Relaxed structures: Ni12AlP3

Biaxial strain was applied to Ni12AlP3 in the (100) plane. Positive strain is tensile. Indices refer to the conventional cell of the ordered crystal (P4/mmm). The atoms and the rest of the lattice relaxed, so that the only stress is the imposed one.

Ni12AlP3 (P4/mmm), relaxed in HISS:
{"group": "P4/mmm", "cell": {"a": 3.447, "c": 13.756}, "sites": [["Al", "1c", 0.5, 0.5, 0], ["Ni", "1a", 0, 0, 0], ["Ni", "1b", 0, 0, 0.5], ["Ni", "2g", 0, 0, 0.2566], ["Ni", "4i", 0, 0.5, 0.133], ["Ni", "4i", 0, 0.5, 0.3779], ["P", "1d", 0.5, 0.5, 0.5], ["P", "2h", 0.5, 0.5, 0.2469]]}

Ni12AlP3 (P4/mmm), -1.6% biaxial strain in the (100) plane, relaxed in r2SCAN:
{"group": "Pmmm", "cell": {"a": 3.417, "b": 3.533, "c": 13.667}, "sites": [["Al", "1f", 0.5, 0.5, 0], ["Ni", "1a", 0, 0, 0], ["Ni", "1c", 0, 0, 0.5], ["Ni", "2q", 0, 0, 0.2554], ["Ni", "2r", 0, 0.5, 0.1326], ["Ni", "2r", 0, 0.5, 0.3769], ["Ni", "2s", 0.5, 0, 0.1306], ["Ni", "2s", 0.5, 0, 0.3775], ["P", "1h", 0.5, 0.5, 0.5], ["P", "2t", 0.5, 0.5, 0.2476]]}

Ni12AlP3 (P4/mmm), -1.6% biaxial strain in the (100) plane, relaxed in PBEsol:
{"group": "Pmmm", "cell": {"a": 3.41, "b": 3.525, "c": 13.633}, "sites": [["Al", "1f", 0.5, 0.5, 0], ["Ni", "1a", 0, 0, 0], ["Ni", "1c", 0, 0, 0.5], ["Ni", "2q", 0, 0, 0.2554], ["Ni", "2r", 0, 0.5, 0.1326], ["Ni", "2r", 0, 0.5, 0.3768], ["Ni", "2s", 0.5, 0, 0.1307], ["Ni", "2s", 0.5, 0, 0.3774], ["P", "1h", 0.5, 0.5, 0.5], ["P", "2t", 0.5, 0.5, 0.2477]]}

Ni12AlP3 (P4/mmm), -1.6% biaxial strain in the (100) plane, relaxed in HSE06:
{"group": "Pmmm", "cell": {"a": 3.411, "b": 3.525, "c": 13.623}, "sites": [["Al", "1f", 0.5, 0.5, 0], ["Ni", "1a", 0, 0, 0], ["Ni", "1c", 0, 0, 0.5], ["Ni", "2q", 0, 0, 0.256], ["Ni", "2r", 0, 0.5, 0.1335], ["Ni", "2r", 0, 0.5, 0.3771], ["Ni", "2s", 0.5, 0, 0.1312], ["Ni", "2s", 0.5, 0, 0.3777], ["P", "1h", 0.5, 0.5, 0.5], ["P", "2t", 0.5, 0.5, 0.2474]]}

Ni12AlP3 (P4/mmm), -1.6% biaxial strain in the (100) plane, relaxed in HISS:
{"group": "Pmmm", "cell": {"a": 3.391, "b": 3.505, "c": 13.538}, "sites": [["Al", "1f", 0.5, 0.5, 0], ["Ni", "1a", 0, 0, 0], ["Ni", "1c", 0, 0, 0.5], ["Ni", "2q", 0, 0, 0.2562], ["Ni", "2r", 0, 0.5, 0.134], ["Ni", "2r", 0, 0.5, 0.3771], ["Ni", "2s", 0.5, 0, 0.1317], ["Ni", "2s", 0.5, 0, 0.3778], ["P", "1h", 0.5, 0.5, 0.5], ["P", "2t", 0.5, 0.5, 0.2477]]}

Ni12AlP3 (P4/mmm), -0.8% biaxial strain in the (100) plane, relaxed in r2SCAN:
{"group": "Pmmm", "cell": {"a": 3.445, "b": 3.503, "c": 13.779}, "sites": [["Al", "1f", 0.5, 0.5, 0], ["Ni", "1a", 0, 0, 0], ["Ni", "1c", 0, 0, 0.5], ["Ni", "2q", 0, 0, 0.2555], ["Ni", "2r", 0, 0.5, 0.1321], ["Ni", "2r", 0, 0.5, 0.3772], ["Ni", "2s", 0.5, 0, 0.1311], ["Ni", "2s", 0.5, 0, 0.3775], ["P", "1h", 0.5, 0.5, 0.5], ["P", "2t", 0.5, 0.5, 0.2472]]}

Ni12AlP3 (P4/mmm), -0.8% biaxial strain in the (100) plane, relaxed in PBEsol:
{"group": "Pmmm", "cell": {"a": 3.437, "b": 3.495, "c": 13.744}, "sites": [["Al", "1f", 0.5, 0.5, 0], ["Ni", "1a", 0, 0, 0], ["Ni", "1c", 0, 0, 0.5], ["Ni", "2q", 0, 0, 0.2556], ["Ni", "2r", 0, 0.5, 0.1322], ["Ni", "2r", 0, 0.5, 0.3771], ["Ni", "2s", 0.5, 0, 0.1312], ["Ni", "2s", 0.5, 0, 0.3774], ["P", "1h", 0.5, 0.5, 0.5], ["P", "2t", 0.5, 0.5, 0.2473]]}

Ni12AlP3 (P4/mmm), -0.8% biaxial strain in the (100) plane, relaxed in HSE06:
{"group": "Pmmm", "cell": {"a": 3.439, "b": 3.496, "c": 13.734}, "sites": [["Al", "1f", 0.5, 0.5, 0], ["Ni", "1a", 0, 0, 0], ["Ni", "1c", 0, 0, 0.5], ["Ni", "2q", 0, 0, 0.2562], ["Ni", "2r", 0, 0.5, 0.133], ["Ni", "2r", 0, 0.5, 0.3775], ["Ni", "2s", 0.5, 0, 0.1319], ["Ni", "2s", 0.5, 0, 0.3778], ["P", "1h", 0.5, 0.5, 0.5], ["P", "2t", 0.5, 0.5, 0.2469]]}

Ni12AlP3 (P4/mmm), -0.8% biaxial strain in the (100) plane, relaxed in HISS:
{"group": "Pmmm", "cell": {"a": 3.419, "b": 3.476, "c": 13.648}, "sites": [["Al", "1f", 0.5, 0.5, 0], ["Ni", "1a", 0, 0, 0], ["Ni", "1c", 0, 0, 0.5], ["Ni", "2q", 0, 0, 0.2564], ["Ni", "2r", 0, 0.5, 0.1336], ["Ni", "2r", 0, 0.5, 0.3775], ["Ni", "2s", 0.5, 0, 0.1324], ["Ni", "2s", 0.5, 0, 0.3779], ["P", "1h", 0.5, 0.5, 0.5], ["P", "2t", 0.5, 0.5, 0.2473]]}

Ni12AlP3 (P4/mmm), +0.8% biaxial strain in the (100) plane, relaxed in r2SCAN:
{"group": "Pmmm", "cell": {"a": 3.442, "b": 3.5, "c": 14.001}, "sites": [["Al", "1f", 0.5, 0.5, 0], ["Ni", "1a", 0, 0, 0], ["Ni", "1c", 0, 0, 0.5], ["Ni", "2q", 0, 0, 0.2557], ["Ni", "2r", 0, 0.5, 0.1321], ["Ni", "2r", 0, 0.5, 0.3774], ["Ni", "2s", 0.5, 0, 0.131], ["Ni", "2s", 0.5, 0, 0.3777], ["P", "1h", 0.5, 0.5, 0.5], ["P", "2t", 0.5, 0.5, 0.2467]]}

Ni12AlP3 (P4/mmm), +0.8% biaxial strain in the (100) plane, relaxed in PBEsol:
{"group": "Pmmm", "cell": {"a": 3.435, "b": 3.493, "c": 13.966}, "sites": [["Al", "1f", 0.5, 0.5, 0], ["Ni", "1a", 0, 0, 0], ["Ni", "1c", 0, 0, 0.5], ["Ni", "2q", 0, 0, 0.2557], ["Ni", "2r", 0, 0.5, 0.1322], ["Ni", "2r", 0, 0.5, 0.3773], ["Ni", "2s", 0.5, 0, 0.1312], ["Ni", "2s", 0.5, 0, 0.3776], ["P", "1h", 0.5, 0.5, 0.5], ["P", "2t", 0.5, 0.5, 0.2469]]}

Ni12AlP3 (P4/mmm), +0.8% biaxial strain in the (100) plane, relaxed in HSE06:
{"group": "Pmmm", "cell": {"a": 3.437, "b": 3.494, "c": 13.956}, "sites": [["Al", "1f", 0.5, 0.5, 0], ["Ni", "1a", 0, 0, 0], ["Ni", "1c", 0, 0, 0.5], ["Ni", "2q", 0, 0, 0.2565], ["Ni", "2r", 0, 0.5, 0.1331], ["Ni", "2r", 0, 0.5, 0.3778], ["Ni", "2s", 0.5, 0, 0.1319], ["Ni", "2s", 0.5, 0, 0.3781], ["P", "1h", 0.5, 0.5, 0.5], ["P", "2t", 0.5, 0.5, 0.2462]]}

Ni12AlP3 (P4/mmm), +0.8% biaxial strain in the (100) plane, relaxed in HISS:
{"group": "Pmmm", "cell": {"a": 3.417, "b": 3.474, "c": 13.868}, "sites": [["Al", "1f", 0.5, 0.5, 0], ["Ni", "1a", 0, 0, 0], ["Ni", "1c", 0, 0, 0.5], ["Ni", "2q", 0, 0, 0.2566], ["Ni", "2r", 0, 0.5, 0.1337], ["Ni", "2r", 0, 0.5, 0.3778], ["Ni", "2s", 0.5, 0, 0.1324], ["Ni", "2s", 0.5, 0, 0.3782], ["P", "1h", 0.5, 0.5, 0.5], ["P", "2t", 0.5, 0.5, 0.2466]]}

Ni12AlP3 (P4/mmm), +1.6% biaxial strain in the (100) plane, relaxed in r2SCAN:
{"group": "Pmmm", "cell": {"a": 3.411, "b": 3.528, "c": 14.112}, "sites": [["Al", "1f", 0.5, 0.5, 0], ["Ni", "1a", 0, 0, 0], ["Ni", "1c", 0, 0, 0.5], ["Ni", "2q", 0, 0, 0.2556], ["Ni", "2r", 0, 0.5, 0.1327], ["Ni", "2r", 0, 0.5, 0.3773], ["Ni", "2s", 0.5, 0, 0.1304], ["Ni", "2s", 0.5, 0, 0.3779], ["P", "1h", 0.5, 0.5, 0.5], ["P", "2t", 0.5, 0.5, 0.2466]]}

Ni12AlP3 (P4/mmm), +1.6% biaxial strain in the (100) plane, relaxed in PBEsol:
{"group": "Pmmm", "cell": {"a": 3.404, "b": 3.521, "c": 14.077}, "sites": [["Al", "1f", 0.5, 0.5, 0], ["Ni", "1a", 0, 0, 0], ["Ni", "1c", 0, 0, 0.5], ["Ni", "2q", 0, 0, 0.2557], ["Ni", "2r", 0, 0.5, 0.1328], ["Ni", "2r", 0, 0.5, 0.3771], ["Ni", "2s", 0.5, 0, 0.1306], ["Ni", "2s", 0.5, 0, 0.3778], ["P", "1h", 0.5, 0.5, 0.5], ["P", "2t", 0.5, 0.5, 0.2468]]}

Ni12AlP3 (P4/mmm), +1.6% biaxial strain in the (100) plane, relaxed in HSE06:
{"group": "Pmmm", "cell": {"a": 3.405, "b": 3.522, "c": 14.066}, "sites": [["Al", "1f", 0.5, 0.5, 0], ["Ni", "1a", 0, 0, 0], ["Ni", "1c", 0, 0, 0.5], ["Ni", "2q", 0, 0, 0.2564], ["Ni", "2r", 0, 0.5, 0.1337], ["Ni", "2r", 0, 0.5, 0.3776], ["Ni", "2s", 0.5, 0, 0.1311], ["Ni", "2s", 0.5, 0, 0.3783], ["P", "1h", 0.5, 0.5, 0.5], ["P", "2t", 0.5, 0.5, 0.2461]]}

Ni12AlP3 (P4/mmm), +1.6% biaxial strain in the (100) plane, relaxed in HISS:
{"group": "Pmmm", "cell": {"a": 3.385, "b": 3.502, "c": 13.979}, "sites": [["Al", "1f", 0.5, 0.5, 0], ["Ni", "1a", 0, 0, 0], ["Ni", "1c", 0, 0, 0.5], ["Ni", "2q", 0, 0, 0.2566], ["Ni", "2r", 0, 0.5, 0.1344], ["Ni", "2r", 0, 0.5, 0.3776], ["Ni", "2s", 0.5, 0, 0.1316], ["Ni", "2s", 0.5, 0, 0.3784], ["P", "1h", 0.5, 0.5, 0.5], ["P", "2t", 0.5, 0.5, 0.2465]]}

Ni12AlP3 (P4/mmm), +1.6% biaxial strain in the (100) plane, other dimensions held, relaxed in r2SCAN:
{"group": "Pmmm", "cell": {"a": 3.473, "b": 3.528, "c": 14.112}, "sites": [["Al", "1f", 0.5, 0.5, 0], ["Ni", "1a", 0, 0, 0], ["Ni", "1c", 0, 0, 0.5], ["Ni", "2q", 0, 0, 0.256], ["Ni", "2r", 0, 0.5, 0.1324], ["Ni", "2r", 0, 0.5, 0.3777], ["Ni", "2s", 0.5, 0, 0.1312], ["Ni", "2s", 0.5, 0, 0.3779], ["P", "1h", 0.5, 0.5, 0.5], ["P", "2t", 0.5, 0.5, 0.2461]]}

Ni12AlP3 (P4/mmm), +1.6% biaxial strain in the (100) plane, other dimensions held, relaxed in PBEsol:
{"group": "Pmmm", "cell": {"a": 3.465, "b": 3.521, "c": 14.077}, "sites": [["Al", "1f", 0.5, 0.5, 0], ["Ni", "1a", 0, 0, 0], ["Ni", "1c", 0, 0, 0.5], ["Ni", "2q", 0, 0, 0.256], ["Ni", "2r", 0, 0.5, 0.1325], ["Ni", "2r", 0, 0.5, 0.3775], ["Ni", "2s", 0.5, 0, 0.1315], ["Ni", "2s", 0.5, 0, 0.3778], ["P", "1h", 0.5, 0.5, 0.5], ["P", "2t", 0.5, 0.5, 0.2464]]}

Ni12AlP3 (P4/mmm), +1.6% biaxial strain in the (100) plane, other dimensions held, relaxed in HSE06:
{"group": "Pmmm", "cell": {"a": 3.466, "b": 3.522, "c": 14.066}, "sites": [["Al", "1f", 0.5, 0.5, 0], ["Ni", "1a", 0, 0, 0], ["Ni", "1c", 0, 0, 0.5], ["Ni", "2q", 0, 0, 0.2569], ["Ni", "2r", 0, 0.5, 0.1335], ["Ni", "2r", 0, 0.5, 0.3782], ["Ni", "2s", 0.5, 0, 0.1322], ["Ni", "2s", 0.5, 0, 0.3785], ["P", "1h", 0.5, 0.5, 0.5], ["P", "2t", 0.5, 0.5, 0.2457]]}

Ni12AlP3 (P4/mmm), +1.6% biaxial strain in the (100) plane, other dimensions held, relaxed in HISS:
{"group": "Pmmm", "cell": {"a": 3.447, "b": 3.502, "c": 13.979}, "sites": [["Al", "1f", 0.5, 0.5, 0], ["Ni", "1a", 0, 0, 0], ["Ni", "1c", 0, 0, 0.5], ["Ni", "2q", 0, 0, 0.2571], ["Ni", "2r", 0, 0.5, 0.1342], ["Ni", "2r", 0, 0.5, 0.3782], ["Ni", "2s", 0.5, 0, 0.1328], ["Ni", "2s", 0.5, 0, 0.3786], ["P", "1h", 0.5, 0.5, 0.5], ["P", "2t", 0.5, 0.5, 0.2461]]}
